Relaxed structures: CuMoO4

One point defect at a time was put into CuMoO4: O vacancy (3-fold site); Mo vacancy; O interstitial. The perfect cell has 36 atoms. Its lattice was held, and the atoms relaxed.

A neutral Mo vacancy in CuMoO4 (Cmcm), 36-atom cell, spin-polarized, relaxed in r2SCAN:
{"group": "C2", "cell": {"a": 13.048, "b": 9.241, "c": 8.145, "beta": 110.7}, "sites": [["Cu", "4c", 0.084, 0.9306, 0.9151], ["Cu", "4c", 0.0862, 0.4137, 0.4172], ["Cu", "4c", 0.2492, 0.4186, 0.2545], ["Mo", "2b", 0, 0.7779, 0.5], ["Mo", "4c", 0.1652, 0.2828, 0.837], ["Mo", "4c", 0.1666, 0.0573, 0.3292], ["O", "4c", 0.0346, 0.6581, 0.9665], ["O", "4c", 0.0749, 0.668, 0.416], ["O", "4c", 0.0759, 0.9415, 0.1516], ["O", "4c", 0.0788, 0.3966, 0.6551], ["O", "4c", 0.0857, 0.1742, 0.9146], ["O", "4c", 0.089, 0.8945, 0.6795], ["O", "4c", 0.0912, 0.1668, 0.4133], ["O", "4c", 0.099, 0.4156, 0.1983], ["O", "4c", 0.2421, 0.8979, 0.987], ["O", "4c", 0.2441, 0.1689, 0.765], ["O", "4c", 0.2495, 0.1625, 0.255], ["O", "4c", 0.2498, 0.436, 0.4984]]}

A neutral Mo vacancy in CuMoO4 (Cmcm), 36-atom cell, spin-polarized, relaxed in r2SCAN+rVV10:
{"group": "C2", "cell": {"a": 12.992, "b": 9.108, "c": 8.119, "beta": 110.52}, "sites": [["Cu", "4c", 0.084, 0.9294, 0.9153], ["Cu", "4c", 0.0858, 0.4154, 0.4162], ["Cu", "4c", 0.2485, 0.42, 0.2536], ["Mo", "2b", 0, 0.7785, 0.5], ["Mo", "4c", 0.1647, 0.2835, 0.8367], ["Mo", "4c", 0.1665, 0.0565, 0.3292], ["O", "4c", 0.0349, 0.6562, 0.9665], ["O", "4c", 0.0755, 0.6674, 0.4151], ["O", "4c", 0.0761, 0.9383, 0.1521], ["O", "4c", 0.079, 0.3996, 0.6552], ["O", "4c", 0.0844, 0.174, 0.915], ["O", "4c", 0.0891, 0.8963, 0.6793], ["O", "4c", 0.0903, 0.1667, 0.4141], ["O", "4c", 0.098, 0.4151, 0.1963], ["O", "4c", 0.2424, 0.9, 0.9877], ["O", "4c", 0.2443, 0.1682, 0.7641], ["O", "4c", 0.2498, 0.4339, 0.4984], ["O", "4c", 0.2499, 0.1631, 0.2543]]}

A neutral Mo vacancy in CuMoO4 (Cmcm), 36-atom cell, spin-polarized, relaxed in HSE06:
{"group": "C2", "cell": {"a": 13.122, "b": 9.445, "c": 8.17, "beta": 111.15}, "sites": [["Cu", "4c", 0.0841, 0.9348, 0.9145], ["Cu", "4c", 0.0861, 0.4099, 0.4196], ["Cu", "4c", 0.2489, 0.912, 0.7443], ["Mo", "2b", 0, 0.7783, 0.5], ["Mo", "4c", 0.1667, 0.2841, 0.8378], ["Mo", "4c", 0.1672, 0.0576, 0.3311], ["O", "4c", 0.0336, 0.6529, 0.9668], ["O", "4c", 0.0734, 0.672, 0.4171], ["O", "4c", 0.0761, 0.9479, 0.1522], ["O", "4c", 0.079, 0.3931, 0.656], ["O", "4c", 0.0883, 0.8922, 0.6785], ["O", "4c", 0.0895, 0.1758, 0.9129], ["O", "4c", 0.0929, 0.1647, 0.4121], ["O", "4c", 0.0979, 0.4141, 0.1959], ["O", "4c", 0.2417, 0.896, 0.9857], ["O", "4c", 0.2456, 0.1771, 0.7668], ["O", "4c", 0.2484, 0.1597, 0.2576], ["O", "4c", 0.2494, 0.4398, 0.4972]]}

A neutral O interstitial in CuMoO4 (Cmcm), 36-atom cell, spin-polarized, relaxed in r2SCAN:
37
Lattice="-2.8155 -4.6207 -5.885 -2.8155 4.6207 -5.885 5.631 0 -5.885" pbc="T T T"
Cu -0.127 0.01 -14.755
O -1.404 -0.155 -13.256
O 1.057 -0.36 -13.244
O 0.022 2.313 -11.852
O -0.038 -2.264 -11.694
Cu -0.129 0.019 -11.718
O 2.847 2.472 -11.556
O 1.462 -4.394 -10.353
Mo -0.012 -3.285 -10.322
O -4.368 0.246 -10.253
O 1.298 0.239 -10.338
Mo -2.843 1.303 -10.282
Mo 2.808 1.32 -10.29
O -1.347 0.209 -10.21
O -2.796 2.503 -9.059
O 0.047 -2.295 -8.933
Cu 0.087 0.027 -8.824
O 2.793 2.216 -8.836
O 2.829 -2.282 -8.734
O -2.788 -2.236 -8.742
O -0.031 2.337 -8.735
O 4.334 -0.17 -7.358
O -3.447 0.55 -7.389
Mo -0.057 3.361 -7.362
O -1.527 4.477 -7.362
Mo -2.676 -1.252 -7.347
Mo 2.86 -1.284 -7.343
O -1.08 -0.338 -7.339
O 1.409 -0.157 -7.328
O -0.027 2.364 -5.969
Cu -2.815 -4.577 -5.887
O 0.017 -2.482 -5.881
O -2.806 -2.208 -5.936
Cu 0.073 0.046 -5.868
O -1.317 0.248 -4.451
O 1.306 0.257 -4.398
Cu -0.02 0.052 -2.952

A neutral O interstitial in CuMoO4 (Cmcm), 36-atom cell, spin-polarized, relaxed in PBEsol:
37
Lattice="-2.8051 -4.6192 -5.8683 -2.8051 4.6192 -5.8683 5.6103 0 -5.8683" pbc="T T T"
Cu -0.131 0.015 -14.713
O 1.06 -0.342 -13.212
O -1.393 -0.15 -13.217
O 0.019 2.302 -11.819
O -0.036 -2.242 -11.664
Cu -0.129 0.022 -11.685
O 2.831 2.47 -11.539
O 1.457 -4.395 -10.332
Mo -0.012 -3.278 -10.296
O 1.289 0.245 -10.306
Mo 2.798 1.323 -10.261
O -4.36 0.242 -10.225
O -1.339 0.207 -10.169
Mo -2.835 1.299 -10.246
O -2.791 2.509 -9.025
O 0.054 -2.293 -8.9
Cu 0.087 0.033 -8.795
O 2.786 2.23 -8.81
O -2.777 -2.258 -8.717
O 2.816 -2.282 -8.718
O -0.033 2.33 -8.711
O -3.42 0.548 -7.38
Mo -2.664 -1.263 -7.326
Mo 2.845 -1.283 -7.323
O -1.063 -0.359 -7.314
O 4.32 -0.171 -7.339
O 1.398 -0.145 -7.307
Mo -0.055 3.361 -7.339
O -1.527 4.477 -7.342
Cu -2.806 -4.584 -5.872
O 0.019 -2.487 -5.866
O -2.802 -2.218 -5.911
Cu 0.071 0.059 -5.852
O -0.029 2.36 -5.945
O -1.308 0.247 -4.438
O 1.296 0.26 -4.387
Cu -0.02 0.044 -2.946

A neutral O interstitial in CuMoO4 (Cmcm), 36-atom cell, spin-polarized, relaxed in r2SCAN+rVV10:
37
Lattice="-2.8116 -4.554 -5.8561 -2.8116 4.554 -5.8561 5.6233 0 -5.8561" pbc="T T T"
Cu -0.128 -0.006 -14.684
O 1.052 -0.363 -13.178
O -1.409 -0.13 -13.19
O 0.027 2.272 -11.785
O -0.041 -2.236 -11.651
Cu -0.132 0.015 -11.662
O 2.852 2.441 -11.52
O 1.457 -4.356 -10.303
Mo -0.013 -3.247 -10.27
O 1.301 0.213 -10.293
O -4.354 0.228 -10.199
O -1.35 0.189 -10.161
Mo -2.837 1.287 -10.225
Mo 2.804 1.296 -10.247
O -2.781 2.47 -8.985
O 0.047 -2.258 -8.878
Cu 0.089 0.03 -8.783
O 2.786 2.194 -8.792
O 2.829 -2.255 -8.706
O -2.788 -2.209 -8.716
O -0.029 2.298 -8.7
O -3.456 0.561 -7.353
Mo 2.86 -1.262 -7.31
Mo -2.674 -1.232 -7.314
O -1.087 -0.309 -7.307
O 1.41 -0.14 -7.293
O 4.324 -0.14 -7.322
Mo -0.06 3.318 -7.321
O -1.52 4.444 -7.323
Cu -2.81 -4.496 -5.858
O -2.803 -2.187 -5.899
O -0.025 2.326 -5.924
O 0.019 -2.415 -5.848
Cu 0.073 0.027 -5.837
O -1.321 0.22 -4.43
O 1.308 0.226 -4.373
Cu -0.021 0.063 -2.935

A neutral O interstitial in CuMoO4 (Cmcm), 36-atom cell, spin-polarized, relaxed in HSE06:
37
Lattice="-2.8111 -4.7227 -5.9282 -2.8111 4.7227 -5.9282 5.6221 0 -5.9282" pbc="T T T"
Cu -0.123 0.05 -14.862
O -1.389 -0.198 -13.353
O 1.074 -0.345 -13.343
O 0.015 2.411 -11.953
Cu -0.126 0.02 -11.8
O -0.036 -2.33 -11.747
O 2.832 2.514 -11.567
O 1.459 -4.449 -10.426
Mo -0.014 -3.353 -10.397
O 1.289 0.273 -10.413
Mo -2.84 1.327 -10.373
O -1.347 0.244 -10.29
O -4.364 0.286 -10.33
Mo 2.801 1.339 -10.345
O -2.803 2.535 -9.182
O 0.04 -2.38 -9.019
Cu 0.081 0.016 -8.89
O 2.794 2.185 -8.886
O 2.817 -2.312 -8.759
O -2.783 -2.235 -8.782
O -0.029 2.432 -8.8
Mo -2.681 -1.261 -7.402
Mo 2.851 -1.309 -7.392
O -1.076 -0.375 -7.394
O 1.408 -0.19 -7.387
O 4.332 -0.224 -7.411
O -3.421 0.538 -7.434
Mo -0.048 3.429 -7.432
O -1.522 4.519 -7.42
O -0.029 2.424 -6.067
O -2.799 -2.209 -6.005
Cu -2.811 -4.704 -5.93
O 0.014 -2.589 -5.92
Cu 0.068 0.064 -5.918
O -1.316 0.284 -4.482
O 1.303 0.303 -4.436
Cu -0.018 0.029 -2.978
